ScGe3B3 (R3m)

This crystal was derived from GdGa3B3 (R3m; itself made from LaB6 by substitution) by replacing Gd by Sc, then replacing Ga by Ge.

Method
Structure relaxed by PBEsol in the program Quantum ESPRESSO. Relaxed separately: the machine-learned potential PET-OMat-S.

Computing times, on virtual CPUs of a shared server
Method | k-points | One run
PBEsol (Quantum ESPRESSO) | 7×7×7 | 1.9 min on 2 CPUs
PET-OMat-S | n/a | under 1 s on 1 CPU
One run is the wall time to compute the 7-atom cell from scratch, at fixed geometry with those k-points, plus any analysis of its bands, orbitals and charges, which differs between methods.

The density of states is a broadened average over interpolated bands, and can be 20% or more from the value at the Fermi level itself.

Properties
Property | PBEsol | PET-OMat-S
Formation energy (eV/atom) | 0.449 | 0.369
Volume per atom (Å³) | 16.48 | 16.90
Bulk modulus (GPa) | n/a | 87
Density of states at E_F (states/eV per atom) | 0.49 | n/a

It has no band gap in PBEsol, and the states at the Fermi level are mainly Ge p, Sc d and B p.

Stability
At 0 K, PET-OMat-S finds it unstable, with imaginary vibration in a supercell of 56 atoms (down to 44i cm⁻¹). In PBEsol it is unstable against its elements.

Structure
The crystal is trigonal (R3m). Its primitive cell in fractional coordinates:
a, b, c = 5.086, 5.086, 5.086 Å; α, β, γ = 104.87°, 104.87°, 104.87°
B 0.5681 0.7831 0.5681
B 0.5681 0.5681 0.7831
B 0.7831 0.5681 0.5681
Ge 0.4784 0.1229 0.4784
Ge 0.4784 0.4784 0.1229
Ge 0.1229 0.4784 0.4784
Sc 0.001 0.001 0.001